Relaxed structures: Ba2CaPd3Bi4

One point defect at a time was put into Ba2CaPd3Bi4: Ba vacancy; Pd-on-Bi antisite (site 2 of 3). The perfect cell has 30 atoms. Its lattice was held, and the atoms relaxed.

Ba2CaPd3Bi4 (P-4m2), relaxed in r2SCAN:
{"group": "P-4m2", "cell": {"a": 4.865, "c": 12.143}, "sites": [["Ba", "2g", 0, 0.5, 0.7361], ["Bi", "1c", 0.5, 0.5, 0.5], ["Bi", "1d", 0, 0, 0.5], ["Bi", "2g", 0, 0.5, 0.1531], ["Ca", "1a", 0, 0, 0], ["Pd", "1b", 0.5, 0.5, 0], ["Pd", "2g", 0, 0.5, 0.3835]]}

Ba2CaPd3Bi4 (P-4m2), relaxed in PBEsol:
{"group": "P-4m2", "cell": {"a": 4.807, "c": 11.998}, "sites": [["Ba", "2g", 0, 0.5, 0.7361], ["Bi", "1c", 0.5, 0.5, 0.5], ["Bi", "1d", 0, 0, 0.5], ["Bi", "2g", 0, 0.5, 0.1526], ["Ca", "1a", 0, 0, 0], ["Pd", "1b", 0.5, 0.5, 0], ["Pd", "2g", 0, 0.5, 0.3818]]}

A neutral Ba vacancy in Ba2CaPd3Bi4 (P-4m2), 30-atom cell, relaxed in r2SCAN:
29
Lattice="4.8652 4.8652 0 -4.8652 9.7304 0 0 0 12.1433" pbc="T T T"
Pd -2.433 7.298 0.049
Ca 0.045 0.222 0.101
Ca -0.045 4.643 0.101
Bi 2.433 4.865 1.865
Bi -2.4 9.714 1.913
Bi 2.4 9.747 1.913
Ba 0.028 7.268 3.163
Ba -0.028 12.193 3.163
Pd 2.433 4.865 4.616
Pd -2.367 9.67 4.687
Pd 2.367 9.791 4.687
Bi 0.003 0.015 5.978
Bi 2.422 2.433 5.984
Bi -0.003 4.85 5.978
Bi 2.443 7.298 5.984
Bi -2.433 7.298 6.136
Bi 0 9.73 6.141
Pd 0 2.433 7.402
Pd 0.038 7.24 7.517
Pd -0.038 12.221 7.517
Ba 2.433 4.865 8.943
Ba 2.426 9.694 8.942
Ba -2.426 9.767 8.942
Bi 0 2.433 10.164
Bi -0.042 7.212 10.346
Bi 0.042 12.249 10.346
Pd 2.325 7.238 12.113
Ca 0 9.73 12.139
Pd -2.325 12.223 12.113

A neutral Ba vacancy in Ba2CaPd3Bi4 (P-4m2), 30-atom cell, relaxed in PBEsol:
29
Lattice="4.8068 4.8068 0 -4.8068 9.6136 0 0 0 11.998" pbc="T T T"
Pd -2.403 7.21 0.048
Ca 0.043 0.205 0.094
Ca -0.043 4.602 0.094
Bi 2.403 4.807 1.84
Bi -2.369 9.616 1.882
Bi 2.369 9.611 1.882
Ba 0.016 7.182 3.127
Ba -0.016 12.045 3.127
Pd 2.403 4.807 4.546
Pd -2.336 9.552 4.611
Pd 2.336 9.675 4.611
Bi 0.005 0.012 5.91
Bi 2.396 2.403 5.914
Bi -0.005 4.794 5.91
Bi 2.411 7.211 5.914
Bi -2.403 7.21 6.071
Bi 0 9.614 6.073
Pd 0 2.403 7.337
Pd 0.038 7.156 7.448
Pd -0.038 12.072 7.448
Ba 2.403 4.807 8.833
Ba 2.395 9.574 8.836
Ba -2.395 9.653 8.836
Bi 0 2.403 10.056
Bi -0.042 7.121 10.224
Bi 0.042 12.106 10.224
Pd 2.318 7.168 11.962
Ca 0 9.614 11.983
Pd -2.318 12.059 11.962

A neutral Pd-on-Bi antisite (site 2 of 3) in Ba2CaPd3Bi4 (P-4m2), 30-atom cell, relaxed in r2SCAN:
{"group": "C222", "cell": {"a": 6.88, "b": 20.641, "c": 12.143}, "sites": [["Ba", "4k", 0.25, 0.25, 0.7339], ["Ba", "8l", 0.245, 0.082, 0.2673], ["Bi", "2c", 0, 0.5, 0.5], ["Bi", "4h", 0, 0.1594, 0.5], ["Bi", "4h", 0, 0.333, 0.5], ["Bi", "4k", 0.25, 0.25, 0.1577], ["Bi", "8l", 0.2458, 0.4167, 0.8458], ["Ca", "2a", 0, 0, 0], ["Ca", "4g", 0, 0.3317, 0], ["Pd", "2b", 0, 0.5, 0], ["Pd", "2d", 0, 0, 0.5], ["Pd", "4g", 0, 0.167, 0], ["Pd", "4k", 0.25, 0.25, 0.3895], ["Pd", "8l", 0.246, 0.4187, 0.616]]}

A neutral Pd-on-Bi antisite (site 2 of 3) in Ba2CaPd3Bi4 (P-4m2), 30-atom cell, relaxed in PBEsol:
{"group": "C222", "cell": {"a": 6.798, "b": 20.394, "c": 11.998}, "sites": [["Ba", "4k", 0.25, 0.25, 0.7335], ["Ba", "8l", 0.2441, 0.0816, 0.2673], ["Bi", "2c", 0, 0.5, 0.5], ["Bi", "4h", 0, 0.1595, 0.5], ["Bi", "4h", 0, 0.3333, 0.5], ["Bi", "4k", 0.25, 0.25, 0.158], ["Bi", "8l", 0.2449, 0.4164, 0.8466], ["Ca", "2a", 0, 0, 0], ["Ca", "4g", 0, 0.3309, 0], ["Pd", "2b", 0, 0.5, 0], ["Pd", "2d", 0, 0, 0.5], ["Pd", "4g", 0, 0.1668, 0], ["Pd", "4k", 0.25, 0.25, 0.388], ["Pd", "8l", 0.2471, 0.4189, 0.6176]]}
